Relaxed structures: HfGeSi2O8

Films of HfGeSi2O8 were cut with (010) or (100) faces. Each has the bulk's composition, and bare surfaces. Indices refer to the conventional cell of the ordered crystal (Cmm2). The in-plane lattice was held at the bulk's, and all atoms relaxed.

The (010) surface of HfGeSi2O8 (Cmm2), 9.5 Å film, relaxed in HSE06:
36
Lattice="5.7705 0 0 0 6.1086 0 0 0 21.8505" pbc="T T F"
O 2.721 0 6.583
O 5.759 0 6.63
Si 1.425 0 7.648
Ge 4.183 0 7.601
O 1.622 1.878 7.697
O 4.104 1.912 7.688
O 1.622 4.23 7.697
O 4.104 4.197 7.688
Hf 0.004 3.054 7.793
Si 2.85 3.054 8.024
O 0.2 0 8.903
O 2.906 0 9.093
O 2.848 3.054 9.709
O 0.095 3.054 9.779
Hf 0.076 0 10.925
Si 2.919 0 10.925
O 4.222 1.236 10.925
O 1.636 1.3 10.925
Si 1.53 3.054 10.925
Ge 4.315 3.054 10.925
O 1.636 4.808 10.925
O 4.222 4.873 10.925
O 0.095 3.054 12.072
O 2.848 3.054 12.142
O 2.906 0 12.757
O 0.2 0 12.947
Si 2.85 3.054 13.827
Hf 0.004 3.054 14.058
Si 1.425 0 14.203
Ge 4.183 0 14.249
O 1.622 1.878 14.154
O 4.104 1.912 14.162
O 1.622 4.23 14.154
O 4.104 4.197 14.162
O 5.759 0 15.221
O 2.721 0 15.268

The (010) surface of HfGeSi2O8 (Cmm2), 9.5 Å film, relaxed in PBEsol:
36
Lattice="5.7941 0 0 0 6.1311 0 0 0 21.8505" pbc="T T F"
O 0.04 0 6.602
O 2.772 0 6.574
Ge 4.252 0 7.592
Si 1.474 0 7.663
O 1.636 1.884 7.692
O 4.136 1.921 7.696
O 1.636 4.247 7.692
O 4.136 4.21 7.696
Hf 0.014 3.066 7.787
Si 2.869 3.066 8.019
O 0.165 0 8.898
O 2.867 0 9.088
O 2.842 3.066 9.71
O 0.082 3.066 9.771
Hf 0.039 0 10.925
Si 2.887 0 10.925
O 4.211 1.233 10.925
O 1.599 1.305 10.925
Si 1.514 3.066 10.925
Ge 4.315 3.066 10.925
O 1.599 4.826 10.925
O 4.211 4.899 10.925
O 0.082 3.066 12.079
O 2.842 3.066 12.141
O 2.867 0 12.762
O 0.165 0 12.952
Si 2.869 3.066 13.832
Hf 0.014 3.066 14.063
Si 1.474 0 14.187
O 1.636 1.884 14.159
O 4.136 1.921 14.155
O 1.636 4.247 14.159
O 4.136 4.21 14.155
Ge 4.252 0 14.259
O 0.04 0 15.249
O 2.772 0 15.277

The (010) surface of HfGeSi2O8 (Cmm2), 9.5 Å film, relaxed in r2SCAN:
36
Lattice="5.783 0 0 0 6.1113 0 0 0 21.8505" pbc="T T F"
O 0.007 0 6.619
O 2.743 0 6.581
Ge 4.21 0 7.601
Si 1.443 0 7.651
O 1.629 1.877 7.701
O 4.118 1.911 7.697
O 1.629 4.235 7.701
O 4.118 4.2 7.697
Hf 0.008 3.056 7.786
Si 2.86 3.056 8.026
O 0.188 0 8.902
O 2.894 0 9.094
O 2.849 3.056 9.709
O 0.089 3.056 9.774
Hf 0.061 0 10.925
Si 2.909 0 10.925
O 4.221 1.235 10.925
O 1.623 1.302 10.925
Si 1.525 3.056 10.925
Ge 4.319 3.056 10.925
O 1.623 4.81 10.925
O 4.221 4.876 10.925
O 0.089 3.056 12.077
O 2.849 3.056 12.141
O 2.894 0 12.757
O 0.188 0 12.949
Si 2.86 3.056 13.824
Hf 0.008 3.056 14.065
Si 1.443 0 14.199
Ge 4.21 0 14.25
O 1.629 1.877 14.15
O 4.118 1.911 14.154
O 1.629 4.235 14.15
O 4.118 4.2 14.154
O 0.007 0 15.232
O 2.743 0 15.269

The (100) surface of HfGeSi2O8 (Cmm2), 9.2 Å film, relaxed in HSE06:
36
Lattice="6.3233 0 0 0 5.7705 0 0 0 21.6394" pbc="T T F"
O 3.162 1.654 6.544
O 3.162 4.107 6.577
Hf 3.162 0.013 7.52
O 1.149 2.81 7.587
O 5.174 2.81 7.587
O 1.087 0.089 7.683
O 5.236 0.089 7.683
Si 3.162 2.86 7.691
Ge 0 4.277 7.837
Si 0 1.498 7.91
O 3.162 1.598 9.018
O 3.162 4.167 8.97
O 0 1.611 9.579
O 0 4.143 9.623
Hf 0 0 10.82
O 2.02 0.086 10.82
O 4.304 0.086 10.82
Si 3.162 1.5 10.82
O 1.857 2.825 10.82
O 4.466 2.825 10.82
Si 0 2.86 10.82
Ge 3.162 4.267 10.82
O 0 4.143 12.017
O 0 1.611 12.06
O 3.162 1.598 12.621
O 3.162 4.167 12.669
Si 0 1.498 13.729
Ge 0 4.277 13.802
Si 3.162 2.86 13.948
O 1.087 0.089 13.956
O 5.236 0.089 13.956
Hf 3.162 0.013 14.119
O 1.149 2.81 14.053
O 5.174 2.81 14.053
O 3.162 1.654 15.096
O 3.162 4.107 15.062

The (100) surface of HfGeSi2O8 (Cmm2), 9.2 Å film, relaxed in PBEsol:
36
Lattice="6.3317 0 0 0 5.7941 0 0 0 21.6394" pbc="T T F"
O 3.166 1.654 6.523
O 3.166 4.127 6.563
Hf 3.166 0.011 7.507
O 1.162 2.815 7.572
O 5.17 2.815 7.572
O 1.098 0.098 7.672
O 5.234 0.098 7.672
Si 3.166 2.868 7.682
Ge 0 4.298 7.823
Si 0 1.501 7.901
O 3.166 1.598 9.009
O 3.166 4.193 8.961
O 0 1.611 9.578
O 0 4.163 9.62
O 2.016 0.097 10.82
O 4.316 0.097 10.82
Si 3.166 1.508 10.82
O 1.857 2.833 10.82
O 4.475 2.833 10.82
Si 0 2.868 10.82
Ge 3.166 4.291 10.82
Hf 0 5.79 10.82
O 0 4.163 12.019
O 0 1.611 12.062
O 3.166 1.598 12.63
O 3.166 4.193 12.679
Si 0 1.501 13.738
Ge 0 4.298 13.817
O 1.098 0.098 13.968
O 5.234 0.098 13.968
Si 3.166 2.868 13.957
Hf 3.166 0.011 14.132
O 1.162 2.815 14.067
O 5.17 2.815 14.067
O 3.166 1.654 15.116
O 3.166 4.127 15.077

The (100) surface of HfGeSi2O8 (Cmm2), 9.2 Å film, relaxed in r2SCAN:
36
Lattice="6.327 0 0 0 5.783 0 0 0 21.6394" pbc="T T F"
O 3.163 1.655 6.537
O 3.163 4.116 6.571
Hf 3.163 0.011 7.513
O 1.156 2.813 7.587
O 5.171 2.813 7.587
O 1.093 0.094 7.685
O 5.234 0.094 7.685
Si 3.163 2.865 7.687
Ge 0 4.289 7.833
Si 0 1.5 7.912
O 3.163 1.599 9.016
O 3.163 4.18 8.968
O 0 1.613 9.579
O 0 4.152 9.621
O 2.018 0.09 10.82
O 4.309 0.09 10.82
Si 3.163 1.503 10.82
O 1.857 2.83 10.82
O 4.47 2.83 10.82
Si 0 2.865 10.82
Ge 3.163 4.279 10.82
Hf 0 5.78 10.82
O 0 4.152 12.019
O 0 1.613 12.06
O 3.163 1.599 12.623
O 3.163 4.18 12.672
Si 0 1.5 13.728
Ge 0 4.289 13.806
O 1.093 0.094 13.954
O 5.234 0.094 13.954
Si 3.163 2.865 13.952
Hf 3.163 0.011 14.127
O 1.156 2.813 14.053
O 5.171 2.813 14.053
O 3.163 1.655 15.103
O 3.163 4.116 15.068
